Relaxed structures: LiZnP

Hydrostatic pressure was applied to LiZnP. The atoms and the lattice relaxed at each pressure.

LiZnP (F-43m), relaxed in PBEsol (VASP):
{"group": "F-43m", "cell": {"a": 5.674}, "sites": [["Li", "4d", 0.25, 0.25, 0.75], ["P", "4a", 0, 0, 0], ["Zn", "4c", 0.25, 0.25, 0.25]]}

LiZnP (F-43m), relaxed in PBEsol+D3(BJ) (GPAW):
{"group": "F-43m", "cell": {"a": 5.602}, "sites": [["Li", "4d", 0.25, 0.25, 0.75], ["P", "4a", 0, 0, 0], ["Zn", "4c", 0.25, 0.25, 0.25]]}

LiZnP (F-43m), at 4 GPa, relaxed in PBEsol (VASP):
{"group": "F-43m", "cell": {"a": 5.579}, "sites": [["Li", "4d", 0.25, 0.25, 0.75], ["P", "4a", 0, 0, 0], ["Zn", "4c", 0.25, 0.25, 0.25]]}

LiZnP (F-43m), at 4 GPa, relaxed in PBEsol+D3(BJ) (GPAW):
{"group": "F-43m", "cell": {"a": 5.516}, "sites": [["Li", "4d", 0.25, 0.25, 0.75], ["P", "4a", 0, 0, 0], ["Zn", "4c", 0.25, 0.25, 0.25]]}

LiZnP (F-43m), at 4 GPa, relaxed in r2SCAN (GPAW):
{"group": "F-43m", "cell": {"a": 5.609}, "sites": [["Li", "4d", 0.25, 0.25, 0.75], ["P", "4a", 0, 0, 0], ["Zn", "4c", 0.25, 0.25, 0.25]]}

LiZnP (F-43m), at 8 GPa, relaxed in PBEsol (VASP):
{"group": "F-43m", "cell": {"a": 5.501}, "sites": [["Li", "4d", 0.25, 0.25, 0.75], ["P", "4a", 0, 0, 0], ["Zn", "4c", 0.25, 0.25, 0.25]]}

LiZnP (F-43m), at 8 GPa, relaxed in PBEsol+D3(BJ) (GPAW):
{"group": "F-43m", "cell": {"a": 5.445}, "sites": [["Li", "4d", 0.25, 0.25, 0.75], ["P", "4a", 0, 0, 0], ["Zn", "4c", 0.25, 0.25, 0.25]]}

LiZnP (F-43m), at 8 GPa, relaxed in r2SCAN (GPAW):
{"group": "F-43m", "cell": {"a": 5.531}, "sites": [["Li", "4d", 0.25, 0.25, 0.75], ["P", "4a", 0, 0, 0], ["Zn", "4c", 0.25, 0.25, 0.25]]}

LiZnP (F-43m), at 12 GPa, relaxed in PBEsol (VASP):
{"group": "F-43m", "cell": {"a": 5.435}, "sites": [["Li", "4d", 0.25, 0.25, 0.75], ["P", "4a", 0, 0, 0], ["Zn", "4c", 0.25, 0.25, 0.25]]}

LiZnP (F-43m), at 12 GPa, relaxed in PBEsol+D3(BJ) (GPAW):
{"group": "F-43m", "cell": {"a": 5.384}, "sites": [["Li", "4d", 0.25, 0.25, 0.75], ["P", "4a", 0, 0, 0], ["Zn", "4c", 0.25, 0.25, 0.25]]}
